Trigonal Cr2AlNbSe6 from first principles

This crystal was derived from Cr2AlNbTe6 (R3; itself made from CrSiTe3 by substitution) by replacing Te by Se.

We optimised the atoms and lattice with plane-wave PBEsol in GPAW, keeping the symmetry. We then ran LAK (VASP) on the result. For comparison we relaxed it with the machine-learned potential PET-OMat-S.

Computing times, on virtual CPUs of a shared server
Method | k-points | One run
PBEsol (GPAW) | 6×6×6 | 3.7 min on 8 CPUs
LAK (VASP) | 6×6×6 | not given
HSE06 (VASP) | 3×3×3 | not given
PET-OMat-S | n/a | under 1 s on 1 CPU
One run is the wall time to compute the 10-atom cell from scratch, at fixed geometry with those k-points, plus any analysis of its bands, orbitals and charges, which differs between methods.

The density of states is a broadened average over interpolated bands, and can be 20% or more from the value at the Fermi level itself. Bulk Cr2AlNbSe6 was computed with parallel spins. At its relaxed geometry under PBEsol, one antiparallel start ends about 65 meV per magnetic atom higher, and no other order was tried.

The crystal is trigonal, R3 (No. 146, hexagonal axes), with a = 6.355 Å, c = 16.794 Å. Its sites are Al 3a (0, 0, 0.9783); Cr 3a (0, 0, 0.3124), 3a (0, 0, 0.6519); Nb 3a (0, 0, 0.1534); Se 9b (0.0102, 0.3447, 0.2361), 9b (0.0014, 0.6587, 0.0653).

Property | Method and value
Formation energy (eV/atom) | PET-OMat-S gives −0.616
Spin moment per atom (μB) | PBEsol gives 0.40, LAK gives 0.40
Volume per atom (Å³) | PBEsol gives 19.58, PET-OMat-S gives 20.94
Bulk modulus (GPa) | PET-OMat-S gives 56
Density of states at E_F (states/eV per atom) | PBEsol gives 0.32, LAK gives 0.24

It has no band gap in PBEsol, and the states at the Fermi level are mainly Nb d and Cr d.

At 0 K, PET-OMat-S finds no imaginary vibration in a supercell of 80 atoms.